Monoclinic Sc4Pb3Ge5 from first principles

Sc4Pb3Ge5 was derived from ScGe2 (Cmcm) by replacing 37.5% of the Ge by Pb in an ordered pattern.

Method
We optimised the atoms and lattice with plane-wave PBEsol, keeping the symmetry. For comparison we relaxed it with the machine-learned potential PET-MAD-S 1.6 and r2SCAN.

Computing times, on virtual CPUs of a shared AMD EPYC server
Method | k-points | One run
PBEsol | 6×6×4 | 2 min on 1 CPU
r2SCAN | 6×6×4 | 1.7 min on 1 CPU
PET-MAD-S 1.6 | n/a | under 1 s on 1 CPU
One run is the wall time to compute the 12-atom cell from scratch, at fixed geometry with those k-points, plus any analysis of its bands, orbitals and charges, which differs between methods.

The density of states is a broadened average over interpolated bands, and can be 20% or more from the value at the Fermi level itself.

Structure
The crystal is monoclinic (Cm). Its primitive cell in POSCAR format:
Sc4Pb3Ge5
1.0
-4.0285 -0.0024 4.0231
4.0285 0.0024 4.0231
2.0186 7.6333 0
Sc Ge Pb
4 5 3
Direct
0.1636 0.0579 0.2132
0.6921 0.5864 0.2132
0.3131 0.4369 0.7952
0.835 0.915 0.7963
0.3432 0.9129 0.859
0.8371 0.4068 0.859
0.0021 0.2499 0.5054
0.5001 0.7479 0.5054
0.0024 0.7476 0.5049
0.1632 0.5868 0.1225
0.6462 0.1038 0.1209
0.502 0.248 0.505

Properties
Formation energy (eV/atom): PBEsol gives −0.419, PET-MAD-S 1.6 gives −0.375, r2SCAN gives −0.384
Volume per atom (Å³): PBEsol gives 20.62, PET-MAD-S 1.6 gives 21.34, r2SCAN gives 21.31
Bulk modulus (GPa): PBEsol gives 76, r2SCAN gives 71
Density of states within 0.4 eV of E_F (states/eV per atom): PBEsol gives 0.50, r2SCAN gives 0.46

It has no band gap in PBEsol, and the states at the Fermi level are mainly Sc d and Ge p.

Stability
At 0 K, PBEsol finds no imaginary vibration at the zone centre, though PET-MAD-S 1.6 finds a vibration that is very soft or unstable. Its PBEsol energy of mixing from ScGe2 and ScPb2 in the Cmcm structure is +100 meV/atom.